Relaxed structures: MgCo4Zn3

In MgCo4Zn3, every Zn atom was replaced by Ga or In. Each began in the structure of MgCo4Zn3, and the atoms and the lattice relaxed within its symmetry.

MgCo4Zn3 (P4/mmm), spin-polarized, relaxed in PBEsol (VASP) (doubtful: it relaxed to a cell whose proportions differ from the given one's by over 8%):
{"group": "P4/mmm", "cell": {"a": 3.639, "c": 7.254}, "sites": [["Co", "4i", 0, 0.5, 0.2583], ["Mg", "1a", 0, 0, 0], ["Zn", "1b", 0, 0, 0.5], ["Zn", "1c", 0.5, 0.5, 0], ["Zn", "1d", 0.5, 0.5, 0.5]]}

MgCo4Zn3 (P4/mmm), spin-polarized, relaxed in rVV10 (our DFT code):
{"group": "P4/mmm", "cell": {"a": 3.688, "c": 7.527}, "sites": [["Co", "4i", 0, 0.5, 0.2565], ["Mg", "1a", 0, 0, 0], ["Zn", "1b", 0, 0, 0.5], ["Zn", "1c", 0.5, 0.5, 0], ["Zn", "1d", 0.5, 0.5, 0.5]]}

MgCo4Ga3 (P4/mmm), relaxed in PBEsol (VASP):
{"group": "P4/mmm", "cell": {"a": 4.043, "c": 5.741}, "sites": [["Co", "4i", 0, 0.5, 0.2613], ["Ga", "1b", 0, 0, 0.5], ["Ga", "1c", 0.5, 0.5, 0], ["Ga", "1d", 0.5, 0.5, 0.5], ["Mg", "1a", 0, 0, 0]]}

MgCo4Ga3 (P4/mmm), relaxed in rVV10 (our DFT code):
{"group": "P4/mmm", "cell": {"a": 4.119, "c": 5.845}, "sites": [["Co", "4i", 0, 0.5, 0.26], ["Ga", "1b", 0, 0, 0.5], ["Ga", "1c", 0.5, 0.5, 0], ["Ga", "1d", 0.5, 0.5, 0.5], ["Mg", "1a", 0, 0, 0]]}

MgCo4Ga3 (P4/mmm), relaxed in HSE06 (our DFT code):
{"group": "P4/mmm", "cell": {"a": 4.039, "c": 5.739}, "sites": [["Co", "4i", 0, 0.5, 0.26], ["Ga", "1b", 0, 0, 0.5], ["Ga", "1c", 0.5, 0.5, 0], ["Ga", "1d", 0.5, 0.5, 0.5], ["Mg", "1a", 0, 0, 0]]}

MgCo4In3 (P4/mmm), relaxed in PBEsol (VASP):
{"group": "P4/mmm", "cell": {"a": 4.31, "c": 6.095}, "sites": [["Co", "4i", 0, 0.5, 0.251], ["In", "1b", 0, 0, 0.5], ["In", "1c", 0.5, 0.5, 0], ["In", "1d", 0.5, 0.5, 0.5], ["Mg", "1a", 0, 0, 0]]}

MgCo4In3 (P4/mmm), relaxed in rVV10 (our DFT code):
{"group": "P4/mmm", "cell": {"a": 4.395, "c": 6.217}, "sites": [["Co", "4i", 0, 0.5, 0.249], ["In", "1b", 0, 0, 0.5], ["In", "1c", 0.5, 0.5, 0], ["In", "1d", 0.5, 0.5, 0.5], ["Mg", "1a", 0, 0, 0]]}

MgCo4In3 (P4/mmm), relaxed in HSE06 (our DFT code):
{"group": "P4/mmm", "cell": {"a": 4.312, "c": 6.111}, "sites": [["Co", "4i", 0, 0.5, 0.2505], ["In", "1b", 0, 0, 0.5], ["In", "1c", 0.5, 0.5, 0], ["In", "1d", 0.5, 0.5, 0.5], ["Mg", "1a", 0, 0, 0]]}
